Relaxed structures: Ta2NbV3N6

Biaxial strain was applied to Ta2NbV3N6 in the (0001) plane. Positive strain is tensile. Indices refer to the conventional cell of the ordered crystal (P-6). The atoms and the rest of the lattice relaxed, so that the only stress is the imposed one.

Ta2NbV3N6 (P-6), +1% biaxial strain in the (0001) plane, relaxed in r2SCAN (VASP):
{"group": "P-6", "cell": {"a": 5.119, "c": 5.636}, "sites": [["N", "6l", 0.0443, 0.3382, 0.255], ["Nb", "1a", 0, 0, 0], ["Ta", "1b", 0, 0, 0.5], ["Ta", "1c", "1/3", "2/3", 0], ["V", "1d", "1/3", "2/3", 0.5], ["V", "2i", "2/3", "1/3", 0.2503]]}

Ta2NbV3N6 (P-6), +1% biaxial strain in the (0001) plane, relaxed in PBEsol (VASP):
{"group": "P-6", "cell": {"a": 5.089, "c": 5.604}, "sites": [["N", "6l", 0.0455, 0.3389, 0.2554], ["Nb", "1a", 0, 0, 0], ["Ta", "1b", 0, 0, 0.5], ["Ta", "1c", "1/3", "2/3", 0], ["V", "1d", "1/3", "2/3", 0.5], ["V", "2i", "2/3", "1/3", 0.2526]]}

Ta2NbV3N6 (P-6), +2% biaxial strain in the (0001) plane, relaxed in r2SCAN (VASP):
{"group": "P-6", "cell": {"a": 5.17, "c": 5.614}, "sites": [["N", "6l", 0.0436, 0.3379, 0.2543], ["Nb", "1a", 0, 0, 0], ["Ta", "1b", 0, 0, 0.5], ["Ta", "1c", "1/3", "2/3", 0], ["V", "1d", "1/3", "2/3", 0.5], ["V", "2i", "2/3", "1/3", 0.2463]]}

Ta2NbV3N6 (P-6), +2% biaxial strain in the (0001) plane, relaxed in PBEsol (VASP):
{"group": "P-6", "cell": {"a": 5.14, "c": 5.58}, "sites": [["N", "6l", 0.0448, 0.3388, 0.2551], ["Nb", "1a", 0, 0, 0], ["Ta", "1b", 0, 0, 0.5], ["Ta", "1c", "1/3", "2/3", 0], ["V", "1d", "1/3", "2/3", 0.5], ["V", "2i", "2/3", "1/3", 0.2519]]}

Ta2NbV3N6 (P-6), +3% biaxial strain in the (0001) plane, relaxed in r2SCAN (VASP):
{"group": "P-6", "cell": {"a": 5.22, "c": 5.593}, "sites": [["N", "6l", 0.043, 0.3377, 0.2538], ["Nb", "1a", 0, 0, 0], ["Ta", "1b", 0, 0, 0.5], ["Ta", "1c", "1/3", "2/3", 0], ["V", "1d", "1/3", "2/3", 0.5], ["V", "2i", "2/3", "1/3", 0.2443]]}

Ta2NbV3N6 (P-6), +3% biaxial strain in the (0001) plane, relaxed in PBEsol (VASP):
{"group": "P-6", "cell": {"a": 5.19, "c": 5.559}, "sites": [["N", "6l", 0.0441, 0.3386, 0.2546], ["Nb", "1a", 0, 0, 0], ["Ta", "1b", 0, 0, 0.5], ["Ta", "1c", "1/3", "2/3", 0], ["V", "1d", "1/3", "2/3", 0.5], ["V", "2i", "2/3", "1/3", 0.2502]]}

Ta2NbV3N6 (P-6), +3% biaxial strain in the (0001) plane, other dimensions held, relaxed in r2SCAN (VASP):
{"group": "P-6", "cell": {"a": 5.22, "c": 5.661}, "sites": [["N", "6l", 0.0427, 0.3372, 0.2535], ["Nb", "1a", 0, 0, 0], ["Ta", "1b", 0, 0, 0.5], ["Ta", "1c", "1/3", "2/3", 0], ["V", "1d", "1/3", "2/3", 0.5], ["V", "2i", "2/3", "1/3", 0.2425]]}

Ta2NbV3N6 (P-6), +3% biaxial strain in the (0001) plane, other dimensions held, relaxed in PBEsol (VASP):
{"group": "P-6", "cell": {"a": 5.19, "c": 5.629}, "sites": [["N", "6l", 0.044, 0.3382, 0.2546], ["Nb", "1a", 0, 0, 0], ["Ta", "1b", 0, 0, 0.5], ["Ta", "1c", "1/3", "2/3", 0], ["V", "1d", "1/3", "2/3", 0.5], ["V", "2i", "2/3", "1/3", 0.251]]}
